Relaxed structures: Al2PAs

Films of Al2PAs with (11-20) faces were cut to different thicknesses. Each has the bulk's composition, and bare surfaces. Indices refer to the conventional cell of the ordered crystal (R3m). On the cubic axes of the simpler crystal in which P and As aren't told apart, (11-20) is of the type {110}. The in-plane lattice was held at the bulk's, and all atoms relaxed.

The (11-20) surface of Al2PAs (R3m), 3.9 Å film, relaxed in r2SCAN (VASP):
8
Lattice="6.8264 0.0003 0 -2.2741 6.4338 0 0 0 14.9724" pbc="T T F"
As 3.597 2.281 6.232
P -0.95 5.5 6.401
Al 3.216 0.114 7.237
Al 5.517 3.364 7.231
Al 6.654 0.147 7.741
Al 2.079 3.331 7.735
P 0.187 2.283 8.571
As 2.46 5.498 8.74

The (11-20) surface of Al2PAs (R3m), 5.9 Å film, relaxed in r2SCAN (VASP):
12
Lattice="6.8264 0.0003 0 -2.2741 6.4338 0 0 0 16.9447" pbc="T T F"
As 3.401 2.433 6.245
P -1.123 5.611 6.38
Al 3.215 0.108 6.847
Al 5.543 3.354 6.894
P 0.146 2.304 8.472
Al 2.43 3.054 8.472
As 2.44 5.519 8.472
Al -2.049 6.326 8.472
Al 3.215 0.108 10.098
Al 5.543 3.354 10.051
P -1.123 5.611 10.564
As 3.401 2.433 10.699

The (11-20) surface of Al2PAs (R3m), 7.9 Å film, relaxed in r2SCAN (VASP):
16
Lattice="6.8264 0.0003 0 -2.2741 6.4338 0 0 0 18.9171" pbc="T T F"
As 3.402 2.432 6.199
P -1.129 5.615 6.401
Al 3.174 0.152 6.948
Al 5.482 3.38 6.999
Al 2.353 3.11 8.317
Al -2.117 6.375 8.393
P 0.105 2.337 8.508
As 2.389 5.553 8.532
As 3.526 2.336 10.386
P -1.032 5.554 10.409
Al -0.98 3.158 10.524
Al 1.216 6.327 10.6
Al 6.619 0.163 11.918
Al 2.036 3.369 11.969
P 0.008 2.398 12.516
As 2.265 5.649 12.718
